Orthorhombic Mg3HgO4 from first principles

Mg3HgO4 was derived from Mg3ZnO4 (Imm2; itself made from MgO by substitution) by replacing Zn by Hg.

The geometry is from PBEsol (Quantum ESPRESSO, 45 Ry cutoff) under symmetry constraints. Single-point runs followed with the hybrid HSE06 (VASP). Values from the machine-learned potential MACE-MPA-0 and r2SCAN (VASP) follow a separate relaxation.

Computing times, on virtual CPUs of a shared Intel Xeon server
Method | k-points | One run
PBEsol (Quantum ESPRESSO) | 8×8×8 | 3 min on 4 CPUs
r2SCAN (VASP) | 8×8×8 | not given
rMS-RPBEl (VASP) | 8×8×8 | not given
RS-DDH (VASP) | 4×4×4 | not given
HSE06 (VASP) | 4×4×4 | not given
MACE-MPA-0 | n/a | under 1 s on 1 CPU
One run is the wall time to compute the 8-atom cell from scratch, at fixed geometry with those k-points, plus any analysis of its bands, orbitals and charges, which differs between methods. One run of RS-DDH (VASP) leaves out the run for its permittivity.

Spin-orbit coupling is left out of the properties listed below, though the crystal holds Hg.

Band gap (eV): PBEsol gives 0.71, HSE06 gives 2.17, r2SCAN gives 1.19
Formation energy (eV/atom): PBEsol gives −2.007, MACE-MPA-0 gives −2.071, r2SCAN gives −2.181
Volume per atom (Å³): PBEsol gives 12.59, MACE-MPA-0 gives 12.87, r2SCAN gives 12.54
Harmonic-mean electron mass (m_e): PBEsol gives 0.236, r2SCAN gives 0.280
Harmonic-mean hole mass (m_e): PBEsol gives 2.00, r2SCAN gives 2.01
Highest TO phonon at Γ (cm⁻¹): PBEsol gives 582, MACE-MPA-0 gives 548

In PBEsol the gap is indirect; the valence edge is mainly O p. The hybrid RS-DDH in the program VASP disagrees on the band gap, giving 2.73 eV.

At 0 K, PBEsol finds it unstable against strain.

Orthorhombic, Imm2 (No. 44), with a = 3.565 Å, b = 8.947 Å, c = 6.313 Å
O 2a (0, 0, 0.360), 4d (0, 0.233, 0.671), 2b (0, 1/2, 0.306)
Mg 4d (0, 0.248, 0.337), 2a (0, 0, 0.670)
Hg 2b (1/2, 0, 0.149)

Mg has 5 O at 1.96 to 2.27 Å; Hg has 5 O at 2.16 to 2.39 Å.